Computed properties of ScVH2 (Pmmm)

The starting structure is that of ZrH (P4_2/mmc), with Zr replaced by equal parts of Sc and V in one ordered arrangement.

PBEsol: plane-wave DFT, gave the structure
PET-OMat-S: machine-learned potential, relaxed for itself
r2SCAN: meta-GGA DFT, at the PBEsol geometry

Computing times, on virtual CPUs of a shared Intel Xeon (Granite Rapids) server
Method | k-points | One run
PBEsol | 12×12×8 | 32 s on 1 CPU
r2SCAN | 12×12×8 | 58 s on 1 CPU
PET-OMat-S | n/a | under 1 s on 1 CPU
One run is the wall time to compute the 4-atom cell from scratch, at fixed geometry with those k-points, plus any analysis of its bands, orbitals and charges, which differs between methods.

A machine-learned potential finds that this structure, once disturbed, distorts and gains at least 61 meV per atom. The density of states is a broadened average over interpolated bands, and can be 20% or more from the value at the Fermi level itself. The Fermi velocity is from interpolated bands, which at times puts it 10 to 20% too low.

The crystal is orthorhombic (Pmmm). Its primitive cell in fractional coordinates:
a, b, c = 2.882, 3.015, 4.618 Å; α, β, γ = 90°, 90°, 90°
H 0.5 0.5 0.2765
H 0.5 0.5 0.7235
Sc 0.5 0 0
V 0 0.5 0.5

At 0 K, PBEsol finds no imaginary vibration at the zone centre, though PET-OMat-S finds almost no stiffness against one strain.

Property | Method and value
Formation energy (eV/atom) | PBEsol gives −0.274, PET-OMat-S gives −0.212
Volume per atom (Å³) | PBEsol gives 10.03, PET-OMat-S gives 10.37
Density of states at E_F (states/eV per atom) | PBEsol gives 0.56, r2SCAN gives 0.47
Highest phonon at Γ (cm⁻¹) | PBEsol gives 1481, PET-OMat-S gives 1435
Mean Fermi velocity (10⁵ m/s) | PBEsol gives 2.6, r2SCAN gives 2.9

It has no band gap in PBEsol, and the states at the Fermi level are mainly V d and Sc d.